Relaxed structures: HfN

One point defect at a time was put into strained HfN: N vacancy; Hf vacancy; O interstitial. The perfect cell has 36 atoms. Its lattice was held, and the atoms relaxed.

HfN (P63/mmc), under -3% of biaxial strain in the (0001) plane, relaxed in PBE (VASP):
{"group": "P6_3/mmc", "cell": {"a": 3.056, "c": 5.524}, "sites": [["Hf", "2c", "1/3", "2/3", 0.25], ["N", "2a", 0, 0, 0]]}

A neutral N vacancy in HfN (P63/mmc), under -3% of biaxial strain in the (0001) plane, 36-atom cell, relaxed in PBE (VASP):
{"group": "R-3m", "cell": {"a": 9.167, "c": 16.572}, "sites": [["Hf", "18h", 0.1091, 0.5546, 0.5827], ["Hf", "18h", 0.1103, 0.5552, 0.2507], ["Hf", "18h", 0.1111, 0.2221, 0.2496], ["N", "3b", 0, 0, 0.5], ["N", "6c", 0, 0, 0.1648], ["N", "6c", 0, 0, 0.3334], ["N", "18f", 0, 0.334, 0], ["N", "18g", 0, 0.3331, 0.5]]}

A neutral Hf vacancy in HfN (P63/mmc), under -3% of biaxial strain in the (0001) plane, 36-atom cell, relaxed in PBE (VASP):
{"group": "R3m", "cell": {"a": 9.167, "c": 16.572}, "sites": [["Hf", "3a", 0, 0, 0.0286], ["Hf", "3a", 0, 0, 0.6933], ["Hf", "9b", 0.1087, 0.2175, 0.1974], ["Hf", "9b", 0.1089, 0.2179, 0.5257], ["Hf", "9b", 0.1099, 0.2197, 0.86], ["Hf", "18c", 0.0083, 0.3372, 0.0281], ["N", "9b", 0.2182, 0.4365, 0.9423], ["N", "9b", 0.2185, 0.437, 0.1139], ["N", "9b", 0.2206, 0.4412, 0.2789], ["N", "9b", 0.2208, 0.4416, 0.4432], ["N", "9b", 0.2212, 0.4425, 0.7773], ["N", "9b", 0.2216, 0.4431, 0.6109]]}

A neutral O interstitial in HfN (P63/mmc), under -3% of biaxial strain in the (0001) plane, 36-atom cell, relaxed in PBE (VASP):
{"group": "R3m", "cell": {"a": 9.167, "c": 16.572}, "sites": [["Hf", "3a", 0, 0, 0.3056], ["Hf", "3a", 0, 0, 0.6391], ["Hf", "3a", 0, 0, 0.9768], ["Hf", "9b", 0.2162, 0.4324, 0.8066], ["Hf", "9b", 0.222, 0.444, 0.4729], ["Hf", "9b", 0.2222, 0.1111, 0.4724], ["Hf", "18c", 0.0023, 0.334, 0.3044], ["N", "9b", 0.0807, 0.5403, 0.716], ["N", "9b", 0.1084, 0.2168, 0.891], ["N", "9b", 0.1106, 0.2212, 0.5557], ["N", "9b", 0.1107, 0.2215, 0.7223], ["N", "9b", 0.1111, 0.2221, 0.2222], ["N", "9b", 0.1111, 0.2221, 0.3888], ["O", "3a", 0, 0, 0.1057]]}
